Relaxed structures: In2PbI6

In In2PbI6, a fraction x of the I atoms was replaced by Cl. Every composition used one cell of 9 atoms with 6 of these sites, and the atoms and the lattice relaxed.

In2PbI6 (R3), relaxed in PBEsol:
{"group": "R3", "cell": {"a": 7.887, "c": 20.138}, "sites": [["I", "9b", 0.0072, 0.4156, 0.5601], ["I", "9b", 0.0641, 0.7259, 0.3888], ["In", "3a", 0, 0, 0.5048], ["In", "3a", 0, 0, 0.804], ["Pb", "3a", 0, 0, 0.9988]]}

In2PbI5Cl (P1), relaxed in r2SCAN:
9
Lattice="4.1645 2.1944 6.8915 -3.6795 2.3632 6.5502 0.3911 -4.7261 6.7744" pbc="T T T"
Pb 4.016 2.162 6.869
I -1.988 -0.421 7.753
I 2.085 -2.214 7.957
Cl 1.189 2.542 8.065
In 0.457 0.06 10.046
I -1.13 -2.855 11.164
I -1.222 2.797 11.254
I 3.652 -0.377 11.552
In 0.746 -0.201 16.212

In2PbICl5 (P1), relaxed in r2SCAN:
9
Lattice="3.5939 2.122 5.8937 -3.8972 2.0416 6.1017 -0.2169 -4.2058 6.0097" pbc="T T T"
Pb -0.164 -4.099 6.11
Cl 1.486 -1.628 6.795
Cl -2.581 -0.526 7.145
Cl 0.661 2.231 7.057
In -0.143 -0.221 9.22
Cl 2.897 -0.132 9.899
I -1.966 2.599 9.995
Cl -2.17 -2.595 10.238
In -0.396 -0.011 14.348

In2PbCl6 (R3), relaxed in PBEsol:
{"group": "R3", "cell": {"a": 7.132, "c": 17.405}, "sites": [["Cl", "9b", 0.0239, 0.4412, 0.5571], ["Cl", "9b", 0.0786, 0.7343, 0.3867], ["In", "3a", 0, 0, 0.5197], ["In", "3a", 0, 0, 0.7971], ["Pb", "3a", 0, 0, 0.0059]]}
